Crystal record: ZnCdAsCl (P-6m2)

This crystal was derived from MgCdAsCl (P3m1; itself made from CdSe by substitution) by replacing Mg by Zn.

The geometry is from PBEsol (VASP, 450 eV cutoff) under symmetry constraints. Values from the machine-learned potential PET-OMAD-S follow a separate relaxation.

Computing times, on virtual CPUs of a shared server
Method | k-points | One run
PBEsol (VASP) | 10×10×7 | 2.3 min on 1 CPU
SCAN (VASP) | 10×10×7 | 3.2 min on 6 CPUs
HSEsol (VASP) | 5×5×4 | 8.5 min on 6 CPUs
PET-OMAD-S | n/a | under 1 s on 1 CPU
One run is the wall time to compute the 4-atom cell from scratch, at fixed geometry with those k-points, plus any analysis of its bands, orbitals and charges, which differs between methods.

A machine-learned potential finds that this structure, once disturbed, distorts and gains at least 151 meV per atom. The density of states is a broadened average over interpolated bands, and can be 20% or more from the value at the Fermi level itself. The Fermi velocity is from interpolated bands, which at times puts it 10 to 20% too low.

data_ZnCdAsCl
_symmetry_space_group_name_H-M 'P-6m2'
_symmetry_Int_Tables_number 187
_cell_length_a 4.56
_cell_length_b 4.56
_cell_length_c 5.388
_cell_angle_alpha 90
_cell_angle_beta 90
_cell_angle_gamma 120
loop_
_atom_site_label
_atom_site_fract_x
_atom_site_fract_y
_atom_site_fract_z
Zn1 0.6667 0.3333 0.5
Cl1 0 0 0.5
As1 0.6667 0.3333 0
Cd1 0 0 0

Property | PBEsol | PET-OMAD-S
Formation energy (eV/atom) | −0.227 | −0.241
Volume per atom (Å³) | 24.25 | 24.33
Density of states at E_F (states/eV per atom) | 0.24 | n/a
Highest phonon at Γ (cm⁻¹) | n/a | 241
Mean Fermi velocity (10⁵ m/s) | 4.1 | n/a

It has no band gap in PBEsol.

At 0 K, local-orbital PW91 in the program SIESTA finds it unstable, with imaginary vibration at the zone centre (down to 62i cm⁻¹).